Trigonal Ni2SSe from first principles

This crystal was derived from Fe2SSe (R-3m; itself made from MnS by substitution) by replacing Fe by Ni.

The geometry is from PBE (VASP, 500 eV cutoff) under symmetry constraints. Single-point runs followed with r2SCAN (VASP).

Computing times, on virtual CPUs of a shared server
Method | k-points | One run
PBE (VASP) | 11×6×6 | 1.7 min on 4 CPUs
r2SCAN (VASP) | 11×6×6 | 4.8 min on 8 CPUs
One run is the wall time to compute the 8-atom cell from scratch, at fixed geometry with those k-points, plus any analysis of its bands, orbitals and charges, which differs between methods.

A machine-learned potential finds that this structure, once disturbed, distorts and gains at least 18 meV per atom. The density of states is a broadened average over interpolated bands, and can be 20% or more from the value at the Fermi level itself. The properties listed below are for a state with no moment on Ni. The formation energy's elemental references include the S8 molecule.

Trigonal, R-3m (No. 166, hexagonal axes), with a = 3.448 Å, c = 16.664 Å
S 3b (0, 0, 1/2)
Ni 6c (0, 0, 0.2399)
Se 3a (0, 0, 0)

Property | Method and value
Formation energy (eV/atom) | PBE gives −0.186
Volume per atom (Å³) | PBE gives 14.30
Density of states within 0.4 eV of E_F (states/eV per atom) | PBE gives 0.75, r2SCAN gives 0.68

It has no band gap in PBE, and the states at the Fermi level are mainly Ni d. Local-orbital LDA in the program SIESTA has no result, as its relaxation didn't settle in 14 steps. The machine-learned potential MACE-MPA-0 has no result, as it relaxes the parent to another structure.